Monoclinic Ga4Al2N5As from first principles

This crystal was built from Ga4Al2N5P (Cm; itself made from GaN by substitution) by replacing P by As.

Method
Structure relaxed by r2SCAN in the program VASP. Relaxed separately: PBEsol (VASP) and the machine-learned potential PET-OMAD-S.

Computing times, on virtual CPUs of a shared Intel Xeon server
Method | k-points | One run
r2SCAN (VASP) | 9×9×4 | 3.1 min on 6 CPUs
PBEsol (VASP) | 9×9×4 | 2.6 min on 4 CPUs
PET-OMAD-S | n/a | under 1 s on 1 CPU
One run is the wall time to compute the 12-atom cell from scratch, at fixed geometry with those k-points, plus any analysis of its bands, orbitals and charges, which differs between methods.

In a related crystal, the density of states within 0.4 eV of E_F still moved on a denser k-mesh. The density of states is a broadened average over interpolated bands, and can be 20% or more from the value at the Fermi level itself.

Structure
The crystal is monoclinic (Cm). Its primitive cell in extended XYZ format, in Å:
12
Lattice="0 -3.2942 0 -6.1278 1.6471 -0.0175 2.0523 0 -7.5478" pbc="T T T"
N -2.53 0 -2.926
N -5.209 -1.647 -2.62
N -3.698 -1.647 -5.628
N -0.981 -1.647 -0.586
N -3.994 0 -0.166
Al 0.931 0 -4.482
Al -3.625 0 -6.719
As -0.462 -1.647 -5.16
Ga -4.294 0 -2.052
Ga -2.436 -1.647 -4.031
Ga -0.834 -1.647 -7.422
Ga -0.899 0 -1.722

Stability
At 0 K, PET-OMAD-S finds no imaginary vibration in a supercell of 24 atoms.

Properties
Property | r2SCAN | PBEsol | PET-OMAD-S
Formation energy (eV/atom) | −0.672 | −0.588 | −0.596
Volume per atom (Å³) | 12.71 | 12.68 | 12.64
Bulk modulus (GPa) | n/a | n/a | 149
Density of states within 0.4 eV of E_F (states/eV per atom) | 0.03 | 0.05 | n/a

It has no band gap in r2SCAN, and the states at the Fermi level are mainly As p.